Relaxed structures: K3OBr

One point defect at a time was put into K3OBr: K vacancy (10-fold site); Br vacancy. The perfect cell has 30 atoms. Its lattice was held, and the atoms relaxed.

K3OBr (P4/mbm), relaxed in r2SCAN (our DFT code):
{"group": "P4/mbm", "cell": {"a": 7.319, "c": 5.22}, "sites": [["Br", "2d", 0, 0.5, 0], ["K", "2a", 0, 0, 0], ["K", "4h", 0.2242, 0.7242, 0.5], ["O", "2b", 0, 0, 0.5]]}

K3OBr (P4/mbm), relaxed in LDA (CP2K):
{"group": "P4/mbm", "cell": {"a": 7.088, "c": 5.115}, "sites": [["Br", "2d", 0, 0.5, 0], ["K", "2a", 0, 0, 0], ["K", "4h", 0.2105, 0.7105, 0.5], ["O", "2b", 0, 0, 0.5]]}

A neutral K vacancy (10-fold site) in K3OBr (P4/mbm), 30-atom cell, spin-polarized, relaxed in r2SCAN (our DFT code):
29
Lattice="7.3188 0 5.2203 0 7.3188 5.2203 -7.3188 -7.3188 5.2203" pbc="T T T"
K -1.82 -1.765 2.249
O -3.659 -3.659 2.61
O -0.01 -0.006 2.821
Br 0 -3.659 5.22
K -3.508 -3.466 5.224
Br -3.659 0 5.22
Br 3.523 0.028 5.226
Br 0.008 3.531 5.247
K 3.659 3.659 5.22
K -0.042 -0.016 5.259
K -5.488 -5.547 7.542
K 5.576 1.861 7.619
K 1.807 5.515 7.654
O -3.68 -3.673 7.83
K 1.817 -1.888 7.799
O 0 0 7.83
K 1.88 1.817 7.767
O 3.68 3.673 7.831
K -1.88 -1.817 7.894
K -1.817 1.888 7.862
K -1.807 -5.515 8.007
K -5.576 -1.861 8.042
K 5.488 5.547 8.119
Br -0.008 -3.531 10.414
Br -3.523 -0.028 10.435
K 0.042 0.016 10.401
K 3.508 3.466 10.437
O 0.01 0.006 12.84
K 1.82 1.765 13.412

A neutral K vacancy (10-fold site) in K3OBr (P4/mbm), 30-atom cell, spin-polarized, relaxed in PBEsol (our DFT code):
29
Lattice="7.2704 0 5.2044 0 7.2704 5.2044 -7.2704 -7.2704 5.2044" pbc="T T T"
K -1.803 -1.722 2.152
O -3.635 -3.635 2.602
O -0.012 -0.004 2.764
Br 0 -3.635 5.204
K -3.46 -3.376 5.201
Br -3.635 0 5.204
K -0.092 -0.021 5.218
Br 3.477 0.036 5.188
Br 0.006 3.497 5.235
K 3.635 3.635 5.204
K -5.438 -5.541 7.5
K 5.569 1.858 7.602
K 1.778 -1.89 7.744
K 1.869 1.768 7.686
K 1.767 5.465 7.683
O -3.653 -3.638 7.802
O 0 0 7.807
O 3.653 3.638 7.811
K -1.767 -5.465 7.93
K -1.869 -1.768 7.927
K -1.778 1.89 7.869
K -5.569 -1.858 8.011
K 5.438 5.541 8.113
Br -0.006 -3.497 10.378
Br -3.477 -0.036 10.425
K 0.092 0.021 10.395
K 3.46 3.376 10.412
O 0.012 0.004 12.849
K 1.803 1.722 13.462

A neutral K vacancy (10-fold site) in K3OBr (P4/mbm), 30-atom cell, spin-polarized, relaxed in r2SCAN+D4 (our DFT code):
29
Lattice="7.295 0 5.1993 0 7.295 5.1993 -7.295 -7.295 5.1993" pbc="T T T"
K -1.808 -1.76 2.229
O -3.648 -3.648 2.6
O -0.01 -0.005 2.795
Br 0 -3.648 5.199
K -3.498 -3.453 5.203
Br -3.648 0 5.199
K -0.048 -0.015 5.23
Br 3.508 0.028 5.202
Br 0.008 3.517 5.225
K 3.648 3.648 5.199
K -5.476 -5.528 7.497
K 5.558 1.85 7.572
K 1.802 5.503 7.614
K 1.867 1.812 7.739
O -3.669 -3.661 7.798
K 1.812 -1.875 7.764
O 0 0 7.799
K -1.812 1.875 7.834
O 3.669 3.661 7.8
K -1.867 -1.812 7.859
K -1.802 -5.503 7.985
K -5.558 -1.85 8.026
K 5.476 5.528 8.101
Br -0.008 -3.517 10.373
Br -3.508 -0.028 10.396
K 0.048 0.015 10.368
K 3.498 3.453 10.395
O 0.01 0.005 12.803
K 1.808 1.76 13.369

A neutral Br vacancy in K3OBr (P4/mbm), 30-atom cell, spin-polarized, relaxed in r2SCAN (our DFT code):
{"group": "C2/m", "cell": {"a": 14.701, "b": 10.35, "c": 11.592, "beta": 107.99}, "sites": [["Br", "2c", 0, 0, 0.5], ["Br", "4i", 0.1655, 0, 0.166], ["Br", "4i", 0.1672, 0.5, 0.1622], ["K", "4e", 0.25, 0.25, 0], ["K", "4g", 0, 0.277, 0], ["K", "4i", 0.0771, 0, 0.8548], ["K", "4i", 0.0918, 0.5, 0.8171], ["K", "4i", 0.2364, 0.5, 0.5154], ["K", "8j", 0.0844, 0.2404, 0.3307], ["K", "8j", 0.1676, 0.2188, 0.6679], ["O", "4f", 0.25, 0.25, 0.5], ["O", "8j", 0.0834, 0.2493, 0.8335]]}

A neutral Br vacancy in K3OBr (P4/mbm), 30-atom cell, spin-polarized, relaxed in PBEsol (our DFT code):
{"group": "C2/m", "cell": {"a": 14.631, "b": 10.282, "c": 11.524, "beta": 107.8}, "sites": [["Br", "2c", 0, 0, 0.5], ["Br", "4i", 0.1654, 0, 0.1659], ["Br", "4i", 0.1668, 0.5, 0.1619], ["K", "4e", 0.25, 0.25, 0], ["K", "4g", 0, 0.2821, 0], ["K", "4i", 0.0748, 0, 0.858], ["K", "4i", 0.0947, 0.5, 0.8155], ["K", "4i", 0.237, 0.5, 0.5204], ["K", "8j", 0.0846, 0.2418, 0.33], ["K", "8j", 0.1674, 0.2132, 0.6678], ["O", "4f", 0.25, 0.25, 0.5], ["O", "8j", 0.0833, 0.2495, 0.8331]]}

A neutral Br vacancy in K3OBr (P4/mbm), 30-atom cell, spin-polarized, relaxed in r2SCAN+D4 (our DFT code):
{"group": "C2/m", "cell": {"a": 14.648, "b": 10.317, "c": 11.553, "beta": 108.03}, "sites": [["Br", "2c", 0, 0, 0.5], ["Br", "4i", 0.1656, 0, 0.1659], ["Br", "4i", 0.167, 0.5, 0.1623], ["K", "4e", 0.25, 0.25, 0], ["K", "4g", 0, 0.2768, 0], ["K", "4i", 0.0772, 0, 0.8548], ["K", "4i", 0.0913, 0.5, 0.8167], ["K", "4i", 0.2356, 0.5, 0.5148], ["K", "8j", 0.0843, 0.2399, 0.3308], ["K", "8j", 0.1677, 0.2189, 0.6679], ["O", "4f", 0.25, 0.25, 0.5], ["O", "8j", 0.0834, 0.2493, 0.8334]]}

A neutral Br vacancy in K3OBr (P4/mbm), 30-atom cell, spin-polarized, relaxed in LDA (CP2K) (doubtful):
{"group": "C2/m", "cell": {"a": 14.322, "b": 10.023, "c": 11.253, "beta": 107.38}, "sites": [["Br", "2c", 0, 0, 0.5], ["Br", "4i", 0.1659, 0.5, 0.1583], ["Br", "4i", 0.1671, 0, 0.1669], ["K", "4e", 0.25, 0.25, 0], ["K", "4g", 0, 0.2882, 0], ["K", "4i", 0.0743, 0, 0.865], ["K", "4i", 0.0935, 0.5, 0.8102], ["K", "4i", 0.2253, 0.5, 0.5199], ["K", "8j", 0.085, 0.2317, 0.3299], ["K", "8j", 0.1694, 0.2043, 0.6693], ["O", "4f", 0.25, 0.25, 0.5], ["O", "8j", 0.0831, 0.2486, 0.8324]]}
